Relaxed structures: BaPbAl4Te8

One point defect at a time was put into BaPbAl4Te8: Al vacancy (site 1 of 2); Al vacancy (site 2 of 2); Te vacancy. The perfect cell has 28 atoms. Its lattice was held, and the atoms relaxed.

A neutral Al vacancy (site 1 of 2) in BaPbAl4Te8 (P422), 28-atom cell, spin-polarized, relaxed in PBE (VASP):
{"group": "F222", "cell": {"a": 13.513, "b": 16.953, "c": 16.953}, "sites": [["Al", "4b", 0, 0, 0.5], ["Al", "4c", 0.25, 0.25, 0.25], ["Al", "4d", 0.25, 0.25, 0.75], ["Al", "8e", 0.2469, 0, 0.5], ["Al", "8j", 0.0026, 0.25, 0.75], ["Ba", "8i", 0.25, 0.0009, 0.75], ["Pb", "8h", 0.25, 0.25, 0.0037], ["Te", "16k", 0.1232, 0.0896, 0.5834], ["Te", "16k", 0.125, 0.1667, 0.8391], ["Te", "16k", 0.1279, 0.1668, 0.3387], ["Te", "16k", 0.1366, 0.0933, 0.0809]]}

A neutral Al vacancy (site 2 of 2) in BaPbAl4Te8 (P422), 28-atom cell, spin-polarized, relaxed in PBE (VASP):
27
Lattice="8.4763 0 6.7565 0 8.4763 6.7565 0 -8.4763 6.7565" pbc="T T T"
Te 1.464 -2.837 5.007
Te 2.804 1.508 5.027
Ba 0.024 0.019 6.74
Al 4.223 0.004 6.657
Ba 8.422 -0.01 6.74
Pb 3.979 4.69 6.994
Te 2.839 -1.554 8.34
Te 5.607 1.562 8.34
Te 1.473 -5.657 8.421
Te 6.929 -2.847 8.419
Te 1.517 2.856 8.419
Te 2.65 6.991 8.611
Al 4.223 0.004 9.875
Al 4.223 -8.472 10.123
Te 6.982 -5.631 11.764
Te 1.445 -2.796 11.816
Te 7.001 2.804 11.816
Te 5.642 6.977 11.783
Te 5.189 -1.027 12.143
Te 3.257 1.036 12.143
Al 8.461 -4.234 13.488
Al 8.461 4.243 13.501
Pb 4.467 3.795 13.751
Te 6.973 -2.81 15.178
Te 5.796 1.494 15.367
Al 8.461 -4.234 16.866
Al 8.461 4.243 16.861

A neutral Te vacancy in BaPbAl4Te8 (P422), 28-atom cell, relaxed in PBE (VASP):
27
Lattice="8.4763 0 6.7565 0 8.4763 6.7565 0 -8.4763 6.7565" pbc="T T T"
Te 1.442 -2.817 4.968
Te 2.859 1.483 5.065
Ba 0.017 0.02 6.786
Al 4.245 -0.002 6.774
Pb 4.057 4.158 6.769
Te 1.436 -5.587 8.426
Te 2.881 -1.544 8.447
Te 5.715 1.47 8.432
Te 2.851 6.997 8.444
Te 1.745 2.654 8.472
Al 0.018 4.289 9.813
Al 4.314 -0.036 10.115
Al 8.448 4.281 10.225
Te 7.015 -5.563 11.652
Te 5.673 -1.534 11.82
Te 2.864 1.45 11.815
Te 5.646 6.937 11.883
Te 1.45 -2.85 12.024
Te 6.993 2.972 12.054
Pb 3.913 4.209 13.27
Al 8.406 -4.208 13.446
Ba 0.015 0.085 13.421
Al 4.296 -0.022 13.511
Al 8.473 4.282 13.907
Te 6.979 -2.836 15.214
Te 5.647 1.516 15.195
Al 4.303 -0.009 16.903
